Crystal record: CaZrGe2Si2 (Imm2)

This crystal was built from BaZrGe2Si2 (Imm2; itself made from CeGeSi by substitution) by replacing Ba by Ca.

We optimised the atoms and lattice with plane-wave PBE in GPAW, keeping the symmetry. For comparison we relaxed it with the machine-learned potential PET-OMAD-S.

Computing times, on virtual CPUs of a shared server
Method | k-points | One run
PBE (GPAW) | 9×9×9 | 2.8 min on 8 CPUs
PET-OMAD-S | n/a | under 1 s on 1 CPU
One run is the wall time to compute the 6-atom cell from scratch, at fixed geometry with those k-points, plus any analysis of its bands, orbitals and charges, which differs between methods.

A machine-learned potential finds that this structure, once disturbed, distorts and gains at least 57 meV per atom. The density of states is a broadened average over interpolated bands, and can be 20% or more from the value at the Fermi level itself. In a related crystal, the density of states at E_F still moved on a denser k-mesh.

data_CaZrGe2Si2
_symmetry_space_group_name_H-M 'Imm2'
_symmetry_Int_Tables_number 44
_cell_length_a 3.784
_cell_length_b 3.815
_cell_length_c 16.954
_cell_angle_alpha 90
_cell_angle_beta 90
_cell_angle_gamma 90
loop_
_atom_site_label
_atom_site_fract_x
_atom_site_fract_y
_atom_site_fract_z
Si1 0 0 0.4894
Si2 0 0.5 0.2624
Ge1 0 0 0.676
Ge2 0 0.5 0.4049
Zr1 0.5 0 0.3284
Ca1 0 0 0.0828

At 0 K, PET-OMAD-S finds almost no stiffness against one strain.

Property | Method and value
Formation energy (eV/atom) | PBE gives −0.276, PET-OMAD-S gives −0.372
Volume per atom (Å³) | PBE gives 20.40, PET-OMAD-S gives 19.51
Density of states at E_F (states/eV per atom) | PBE gives 0.44

It has no band gap in PBE.